HfTiAg2 (Pmm2)

HfTiAg2 was derived from TiAg (P4/nmm) by making a 3 + 3 superlattice of Ti and Hf (100) planes.

r2SCAN: meta-GGA DFT (VASP), gave the structure
PBEsol: plane-wave DFT (VASP), relaxed for itself
MACE-MPA-0: machine-learned potential, relaxed for itself

Computing times, on virtual CPUs of a shared Intel Xeon server
Method | k-points | One run
r2SCAN (VASP) | 11×4×4 | not given
r2SCAN (GPAW) | 11×4×4 | 5.5 min on 8 CPUs
PBEsol (VASP) | 11×4×4 | not given
r2SCAN-L (VASP) | 11×4×4 | not given
MACE-MPA-0 | n/a | under 1 s on 1 CPU
One run is the wall time to compute the 12-atom cell from scratch, at fixed geometry with those k-points, plus any analysis of its bands, orbitals and charges, which differs between methods.

The cell's proportions changed by 46% as it relaxed. The density of states is a broadened average over interpolated bands, and can be 20% or more from the value at the Fermi level itself.

Property | r2SCAN | PBEsol | MACE-MPA-0
Formation energy (eV/atom) | −0.073 | −0.104 | −0.081
Volume per atom (Å³) | 18.07 | 17.58 | 18.40
Bulk modulus (GPa) | n/a | n/a | 121
Density of states within 0.4 eV of E_F (states/eV per atom) | 0.55 | 0.58 | n/a

It has no band gap in r2SCAN.

At 0 K, MACE-MPA-0 finds no imaginary vibration in a supercell of 24 atoms.

The crystal is orthorhombic (Pmm2). Its primitive cell in POSCAR format:
HfTiAg2
1.0
3.3309 0 0
0 6.5049 0
0 0 10.0085
Hf Ti Ag
3 3 6
Direct
0 0.8619 0.1619
0 0.8619 0.5047
0.5 0.1474 0.3333
0 0.8801 0.8333
0.5 0.1307 0.9954
0.5 0.1307 0.6712
0 0.3807 0.1526
0 0.3807 0.514
0 0.365 0.8333
0.5 0.6251 0.9862
0.5 0.6106 0.3333
0.5 0.6251 0.6804